Computed properties of GePSe3 (P21/c)

This crystal was derived from SnPSe3 (P21/c) by replacing Sn by Ge.

How was it computed?
The geometry is from PBE (VASP, 500 eV cutoff) under symmetry constraints. Single-point runs followed with the hybrid HSE06@PBE (GPAW). Values from the machine-learned potential PET-OMAD-S follow a separate relaxation.

Computing times, on virtual CPUs of a shared server
Method | k-points | One run
PBE (VASP) | 4×3×2 | not given
GLLB-SC (GPAW) | 4×3×2 | 5.1 min on 2 CPUs
HSE06@PBE (GPAW) | 2×2×1 | 1.8 min on 4 CPUs
PET-OMAD-S | n/a | under 1 s on 1 CPU
One run is the wall time to compute the 20-atom cell from scratch, at fixed geometry with those k-points, plus any analysis of its bands, orbitals and charges, which differs between methods.

The formation energy's elemental references include orthorhombic P.

What does the calculation predict?
Property | PBE | HSE06@PBE | PET-OMAD-S
Band gap (eV) | 1.39 | 2.19 | n/a
Formation energy (eV/atom) | −0.138 | n/a | −0.136
Volume per atom (Å³) | 26.25 | n/a | 23.43
Bulk modulus (GPa) | n/a | n/a | 25

In PBE the gap is indirect; the valence edge is mainly Se p; the conduction edge is mainly Se p and Ge p.

What is known of its stability?
At 0 K, PET-OMAD-S finds no imaginary vibration in a supercell of 80 atoms.

Where are the atoms?
The crystal is monoclinic (P21/c). Its primitive cell in extended XYZ format, in Å:
20
Lattice="6.7886 0 -0.0226 0 7.7515 0 -6.6317 0 10.0007" pbc="T T T"
P 0.436 6.983 5.728
P -3.595 3.107 9.251
P -0.279 0.769 4.251
P 3.752 4.645 0.727
Se -0.737 7.557 2.302
Se 4.209 3.681 2.675
Se 0.894 0.195 7.676
Se -4.052 4.07 7.303
Se -2.1 1.472 9.277
Se -1.059 5.348 5.701
Se 2.257 6.279 0.701
Se 1.216 2.404 4.277
Se 1.168 2.333 0.232
Se 2.305 6.209 4.746
Se -1.011 5.418 9.747
Se -2.148 1.543 5.232
Ge 0.297 5.061 1.916
Ge 3.176 1.186 3.062
Ge -0.14 2.69 8.062
Ge -3.019 6.566 6.916